Relaxed structures: La2YTaO7

In La2YTaO7, every Y atom was replaced by Al or Sc. Each began in the structure of La2YTaO7, and the atoms and the lattice relaxed within its symmetry.

La2ScTaO7 (Cmmm), held on the lattice of La2YTaO7, relaxed in PBE (VASP):
{"group": "Cmmm", "cell": {"a": 7.576, "b": 11.066, "c": 3.928}, "sites": [["La", "4f", 0.25, 0.25, 0.5], ["O", "2c", 0, 0.5, 0.5], ["O", "4j", 0, 0.118, 0.5], ["O", "8p", 0.1965, 0.3771, 0], ["Sc", "2a", 0, 0, 0], ["Ta", "2b", 0, 0.5, 0]]}
